Relaxed structures: Pt2HgTe3

In Pt2HgTe3, a fraction x of the Pt atoms was replaced by Pd. Every composition used one cell of 12 atoms with 4 of these sites, and the atoms and the lattice relaxed.

Pt2HgTe3 (P-3m1), relaxed in PBEsol (Quantum ESPRESSO):
{"group": "P-3m1", "cell": {"a": 7.913, "c": 5.357}, "sites": [["Hg", "2d", "1/3", "2/3", 0.6882], ["Pt", "1a", 0, 0, 0], ["Pt", "3e", 0, 0.5, 0], ["Te", "6i", 0.1714, 0.3428, 0.2544]]}

Pt2HgTe3 (P-3m1), relaxed in optB88-vdW (VASP):
{"group": "P-3m1", "cell": {"a": 8.015, "c": 5.547}, "sites": [["Hg", "2d", "1/3", "2/3", 0.6833], ["Pt", "1a", 0, 0, 0], ["Pt", "3e", 0, 0.5, 0], ["Te", "6i", 0.1715, 0.343, 0.247]]}

Pt2HgTe3 (P-3m1), relaxed in PW91 (SIESTA):
{"group": "P-3m1", "cell": {"a": 8.014, "c": 5.562}, "sites": [["Hg", "2d", "1/3", "2/3", 0.6852], ["Pt", "1a", 0, 0, 0], ["Pt", "3e", 0, 0.5, 0], ["Te", "6i", 0.1718, 0.3436, 0.2521]]}

PdPt3Hg2Te6 (P-3m1), relaxed in r2SCAN (VASP):
{"group": "P-3m1", "cell": {"a": 7.965, "c": 5.53}, "sites": [["Hg", "2d", "1/3", "2/3", 0.6791], ["Pd", "1a", 0, 0, 0], ["Pt", "3e", 0, 0.5, 0], ["Te", "6i", 0.1727, 0.3455, 0.2426]]}

PdPt3Hg2Te6 (P-3m1), relaxed in PW91 (SIESTA):
{"group": "P-3m1", "cell": {"a": 8.023, "c": 5.525}, "sites": [["Hg", "2d", "1/3", "2/3", 0.6807], ["Pd", "1a", 0, 0, 0], ["Pt", "3e", 0, 0.5, 0], ["Te", "6i", 0.1725, 0.345, 0.2538]]}

PdPtHgTe3 (C2/m), relaxed in optB88-vdW (VASP) (doubtful: the result may have an error that comes from the set-up or the analysis):
{"group": "C2/m", "cell": {"a": 13.861, "b": 8.029, "c": 5.518, "beta": 90.24}, "sites": [["Hg", "4i", 0.167, 0.5, 0.6801], ["Pd", "2a", 0, 0, 0], ["Pd", "2b", 0, 0.5, 0], ["Pt", "4e", 0.25, 0.25, 0], ["Te", "4i", 0.1711, 0, 0.7518], ["Te", "8j", 0.0863, 0.2579, 0.2482]]}

PdPtHgTe3 (C2/m), relaxed in r2SCAN (VASP) (doubtful: the result may have an error that comes from the set-up or the analysis):
{"group": "C2/m", "cell": {"a": 13.775, "b": 7.979, "c": 5.527, "beta": 90.32}, "sites": [["Hg", "4i", 0.1676, 0.5, 0.679], ["Pd", "2a", 0, 0, 0], ["Pd", "2b", 0, 0.5, 0], ["Pt", "4e", 0.25, 0.25, 0], ["Te", "4i", 0.1716, 0, 0.758], ["Te", "8j", 0.0868, 0.2587, 0.2429]]}

PdPtHgTe3 (C2/m), relaxed in PW91 (SIESTA) (doubtful: the result may have an error that comes from the set-up or the analysis):
{"group": "C2/m", "cell": {"a": 13.89, "b": 8.039, "c": 5.508, "beta": 90.44}, "sites": [["Hg", "4i", 0.1674, 0.5, 0.6804], ["Pd", "2a", 0, 0, 0], ["Pd", "2b", 0, 0.5, 0], ["Pt", "4e", 0.25, 0.25, 0], ["Te", "4i", 0.1708, 0, 0.7468], ["Te", "8j", 0.087, 0.259, 0.2542]]}

Pd3PtHg2Te6 (C2/m), relaxed in r2SCAN (VASP) (doubtful: the result may have an error that comes from the set-up or the analysis):
{"group": "C2/m", "cell": {"a": 13.825, "b": 7.959, "c": 5.518, "beta": 90.67}, "sites": [["Hg", "4i", 0.1663, 0.5, 0.3209], ["Pd", "2a", 0, 0, 0], ["Pd", "4e", 0.25, 0.25, 0], ["Pt", "2b", 0, 0.5, 0], ["Te", "4i", 0.1738, 0, 0.2439], ["Te", "8j", 0.0847, 0.2575, 0.758]]}

Pd3PtHg2Te6 (C2/m), relaxed in PW91 (SIESTA) (doubtful: the result may have an error that comes from the set-up or the analysis):
{"group": "C2/m", "cell": {"a": 13.935, "b": 8.022, "c": 5.492, "beta": 90.68}, "sites": [["Hg", "4i", 0.1665, 0.5, 0.3189], ["Pd", "2a", 0, 0, 0], ["Pd", "4e", 0.25, 0.25, 0], ["Pt", "2b", 0, 0.5, 0], ["Te", "4i", 0.174, 0, 0.2555], ["Te", "8j", 0.0845, 0.257, 0.7462]]}

Pd2HgTe3 (P-3m1), relaxed in optB88-vdW (VASP):
{"group": "P-3m1", "cell": {"a": 8.023, "c": 5.486}, "sites": [["Hg", "2d", "1/3", "2/3", 0.6815], ["Pd", "1a", 0, 0, 0], ["Pd", "3e", 0, 0.5, 0], ["Te", "6i", 0.1711, 0.3422, 0.2488]]}

Pd2HgTe3 (P-3m1), relaxed in r2SCAN (VASP):
{"group": "P-3m1", "cell": {"a": 7.976, "c": 5.506}, "sites": [["Hg", "2d", "1/3", "2/3", 0.6796], ["Pd", "1a", 0, 0, 0], ["Pd", "3e", 0, 0.5, 0], ["Te", "6i", 0.1716, 0.3431, 0.2428]]}

Pd2HgTe3 (P-3m1), relaxed in PW91 (SIESTA):
{"group": "P-3m1", "cell": {"a": 8.042, "c": 5.473}, "sites": [["Hg", "2d", "1/3", "2/3", 0.6818], ["Pd", "1a", 0, 0, 0], ["Pd", "3e", 0, 0.5, 0], ["Te", "6i", 0.1715, 0.3429, 0.2545]]}
